Relaxed structures: Mg2ZnO3

The outermost plane of Zn on both faces of a (001) film of Mg2ZnO3 was replaced by Cu, Cd or Hg. The film has 12 atoms in its cell. They relaxed, at the in-plane lattice that an earlier step gave it.

A (001) film of Mg2ZnO3, about 13 Å thick ({100} on the underlying cubic axes), relaxed in PBEsol (VASP):
12
Lattice="2.9937 0 0 0 2.9937 0 0 0 23.5797" pbc="T T F"
O 1.497 0 6.499
Zn 0 1.497 6.528
Mg 1.497 0 8.618
O 0 1.497 8.652
O 1.497 0 10.737
Mg 0 1.497 10.744
Mg 1.497 0 12.836
O 0 1.497 12.843
O 1.497 0 14.928
Mg 0 1.497 14.961
Zn 1.497 0 17.051
O 0 1.497 17.081

A (001) film of Mg2ZnO3, about 13 Å thick ({100} on the underlying cubic axes), relaxed in r2SCAN (VASP):
12
Lattice="2.9937 0 0 0 2.9937 0 0 0 23.5797" pbc="T T F"
O 1.497 0 6.524
Zn 0 1.497 6.544
Mg 1.497 0 8.638
O 0 1.497 8.668
O 1.497 0 10.743
Mg 0 1.497 10.75
Mg 1.497 0 12.83
O 0 1.497 12.837
O 1.497 0 14.912
Mg 0 1.497 14.942
Zn 1.497 0 17.036
O 0 1.497 17.056

A (001) film of Mg2ZnO3, about 13 Å thick ({100} on the underlying cubic axes), relaxed in BLYP (SIESTA):
12
Lattice="2.9937 0 0 0 2.9937 0 0 0 23.5797" pbc="T T F"
O 1.497 0 6.313
Zn 0 1.497 6.315
Mg 1.497 0 8.504
O 0 1.497 8.535
O 1.497 0 10.7
Mg 0 1.497 10.704
Mg 1.497 0 12.876
O 0 1.497 12.88
O 1.497 0 15.045
Mg 0 1.497 15.076
Zn 1.497 0 17.264
O 0 1.497 17.267

A (001) film of Mg2ZnO3, about 13 Å thick ({100} on the underlying cubic axes), with Cu for the outermost Zn, relaxed in PBEsol (VASP):
12
Lattice="2.9937 0 0 0 2.9937 0 0 0 23.5812" pbc="T T F"
O 1.497 0 6.5
Cu 0 1.497 6.489
Mg 1.497 0 8.61
O 0 1.497 8.654
O 1.497 0 10.737
Mg 0 1.497 10.744
Mg 1.497 0 12.837
O 0 1.497 12.844
O 1.497 0 14.927
Mg 0 1.497 14.971
Cu 1.497 0 17.092
O 0 1.497 17.081

A (001) film of Mg2ZnO3, about 13 Å thick ({100} on the underlying cubic axes), with Cu for the outermost Zn, relaxed in r2SCAN (VASP):
12
Lattice="2.9937 0 0 0 2.9937 0 0 0 23.5812" pbc="T T F"
O 1.497 0 6.517
Cu 0 1.497 6.494
Mg 1.497 0 8.635
O 0 1.497 8.672
O 1.497 0 10.744
Mg 0 1.497 10.751
Mg 1.497 0 12.83
O 0 1.497 12.837
O 1.497 0 14.909
Mg 0 1.497 14.946
Cu 1.497 0 17.087
O 0 1.497 17.064

A (001) film of Mg2ZnO3, about 13 Å thick ({100} on the underlying cubic axes), with Cu for the outermost Zn, relaxed in BLYP (SIESTA):
12
Lattice="2.9937 0 0 0 2.9937 0 0 0 23.5812" pbc="T T F"
Cu 0 1.497 6.226
O 1.497 0 6.293
Mg 1.497 0 8.482
O 0 1.497 8.539
O 1.497 0 10.7
Mg 0 1.497 10.702
Mg 1.497 0 12.879
O 0 1.497 12.882
O 1.497 0 15.043
Mg 0 1.497 15.1
O 0 1.497 17.288
Cu 1.497 0 17.355

A (001) film of Mg2ZnO3, about 13 Å thick ({100} on the underlying cubic axes), with Cd for the outermost Zn, relaxed in PBEsol (VASP):
12
Lattice="2.9937 0 0 0 2.9937 0 0 0 23.5812" pbc="T T F"
Cd 0 1.497 6.208
O 1.497 0 6.396
Mg 1.497 0 8.629
O 0 1.497 8.646
O 1.497 0 10.739
Mg 0 1.497 10.743
Mg 1.497 0 12.838
O 0 1.497 12.842
O 1.497 0 14.935
Mg 0 1.497 14.952
O 0 1.497 17.185
Cd 1.497 0 17.373

A (001) film of Mg2ZnO3, about 13 Å thick ({100} on the underlying cubic axes), with Cd for the outermost Zn, relaxed in r2SCAN (VASP):
12
Lattice="2.9937 0 0 0 2.9937 0 0 0 23.5812" pbc="T T F"
Cd 0 1.497 6.221
O 1.497 0 6.42
Mg 1.497 0 8.649
O 0 1.497 8.663
O 1.497 0 10.745
Mg 0 1.497 10.749
Mg 1.497 0 12.832
O 0 1.497 12.836
O 1.497 0 14.919
Mg 0 1.497 14.932
O 0 1.497 17.161
Cd 1.497 0 17.36

A (001) film of Mg2ZnO3, about 13 Å thick ({100} on the underlying cubic axes), with Cd for the outermost Zn, relaxed in BLYP (SIESTA):
12
Lattice="2.9937 0 0 0 2.9937 0 0 0 23.5812" pbc="T T F"
Cd 0 1.497 5.937
O 1.497 0 6.21
Mg 1.497 0 8.524
O 0 1.497 8.53
O 1.497 0 10.703
Mg 0 1.497 10.702
Mg 1.497 0 12.879
O 0 1.497 12.878
O 1.497 0 15.052
Mg 0 1.497 15.058
O 0 1.497 17.371
Cd 1.497 0 17.644

A (001) film of Mg2ZnO3, about 13 Å thick ({100} on the underlying cubic axes), with Hg for the outermost Zn, relaxed in PBEsol (VASP):
12
Lattice="2.9937 0 0 0 2.9937 0 0 0 23.5812" pbc="T T F"
Hg 0 1.497 5.949
O 1.497 0 6.424
Mg 1.497 0 8.636
O 0 1.497 8.637
O 1.497 0 10.741
Mg 0 1.497 10.74
Mg 1.497 0 12.841
O 0 1.497 12.84
O 1.497 0 14.944
Mg 0 1.497 14.946
O 0 1.497 17.157
Hg 1.497 0 17.633

A (001) film of Mg2ZnO3, about 13 Å thick ({100} on the underlying cubic axes), with Hg for the outermost Zn, relaxed in r2SCAN (VASP):
12
Lattice="2.9937 0 0 0 2.9937 0 0 0 23.5812" pbc="T T F"
Hg 0 1.497 5.942
O 1.497 0 6.468
Mg 1.497 0 8.654
O 0 1.497 8.657
O 1.497 0 10.747
Mg 0 1.497 10.746
Mg 1.497 0 12.836
O 0 1.497 12.834
O 1.497 0 14.925
Mg 0 1.497 14.928
O 0 1.497 17.113
Hg 1.497 0 17.639

A (001) film of Mg2ZnO3, about 13 Å thick ({100} on the underlying cubic axes), with Hg for the outermost Zn, relaxed in BLYP (SIESTA):
12
Lattice="2.9937 0 0 0 2.9937 0 0 0 23.5812" pbc="T T F"
Hg 0 1.497 5.391
O 1.497 0 6.232
Mg 1.497 0 8.466
O 0 1.497 8.569
O 1.497 0 10.714
Mg 0 1.497 10.688
Mg 1.497 0 12.893
O 0 1.497 12.867
O 1.497 0 15.012
Mg 0 1.497 15.115
O 0 1.497 17.349
Hg 1.497 0 18.19
